Crystal record: Ti4CuAgAl6 (C2/m)

This crystal was built from Ti2AgAl3 (Cmmm; itself made from TiAl2 by substitution) by replacing 50% of the Ag by Cu in an ordered pattern.

How was it computed?
Our DFT code relaxed the cell in r2SCAN, with our DFT code's soft PAW datasets, plane waves to 500 eV, Gaussian smearing of 0.1 eV. A copy was also relaxed with the hybrid HSE06 (our DFT code) and PBEsol (our DFT code).

Computing times, on virtual CPUs of a shared AMD EPYC server
Method | k-points | One run
r2SCAN (our DFT code) | 6×6×6 | 1.7 min on 1 CPU
PBEsol (our DFT code) | 6×6×6 | 49 s on 1 CPU
SCAN (VASP) | 6×6×6 | not given
HSE06 (our DFT code) | 6×6×6 | 99 s on 6 CPUs
One run is the wall time to compute the 12-atom cell from scratch, at fixed geometry with those k-points, plus any analysis of its bands, orbitals and charges, which differs between methods.

HSE06 tends to make a metal's bands too wide and its moments too large, so a GGA is often nearer to measurement. The density of states is a broadened average over interpolated bands, and can be 20% or more from the value at the Fermi level itself.

Where are the atoms?
The crystal is monoclinic (C2/m). Its primitive cell in POSCAR format:
Ti4CuAgAl6
1.0
-3.8959 -3.9125 0
-3.8959 3.9125 0
0 -1.9562 -6.1221
Al Ti Cu Ag
6 4 1 1
Direct
0.25 0.25 0
0.75 0.75 0
0.4157 0.0839 0.3366
0.9161 0.5843 0.3366
0.5839 0.9157 0.6634
0.0843 0.4161 0.6634
0.0864 0.9136 0.6732
0.5769 0.4231 0.6725
0.4136 0.5864 0.3268
0.9231 0.0769 0.3275
0.25 0.75 0
0.75 0.25 0

What is known of its stability?
At 0 K, r2SCAN finds no imaginary vibration at the zone centre. Its r2SCAN energy of mixing from Ti2AgAl3 and Ti2CuAl3 in the Cmmm structure is +6 meV/atom.

What does the calculation predict?
Property | Method and value
Formation energy (eV/atom) | r2SCAN gives −0.383, HSE06 gives −0.383, PBEsol gives −0.371
Volume per atom (Å³) | r2SCAN gives 15.55, HSE06 gives 15.61, PBEsol gives 15.33
Bulk modulus (GPa) | HSE06 gives 119, PBEsol gives 121
Density of states within 0.4 eV of E_F (states/eV per atom) | r2SCAN gives 0.48, HSE06 gives 0.34, PBEsol gives 0.53

It has no band gap in r2SCAN, and the states at the Fermi level are mainly Ti d. It has none in HSE06 either. The force field EAM disagrees on the bulk modulus, giving 69 GPa.